Relaxed structures: GeSb2Se4

In GeSb2Se4 at 3 GPa, every Se atom was replaced by S or Te. Each began in the structure of GeSb2Se4, and the atoms and the lattice relaxed at 3 GPa within its symmetry.

GeSb2S4 (I-4m2), at 3 GPa, relaxed in PBEsol (VASP):
{"group": "I-4m2", "cell": {"a": 5.347, "c": 10.529}, "sites": [["Ge", "2a", 0, 0, 0], ["S", "4e", 0, 0, 0.2461], ["S", "4f", 0, 0.5, 0.0055], ["Sb", "2b", 0, 0, 0.5], ["Sb", "2d", 0, 0.5, 0.75]]}

GeSb2Te4 (I-4m2), at 3 GPa, relaxed in PBEsol (VASP):
{"group": "I-4m2", "cell": {"a": 5.917, "c": 11.61}, "sites": [["Ge", "2a", 0, 0, 0], ["Sb", "2b", 0, 0, 0.5], ["Sb", "2d", 0, 0.5, 0.75], ["Te", "4e", 0, 0, 0.2445], ["Te", "4f", 0, 0.5, 0.0117]]}
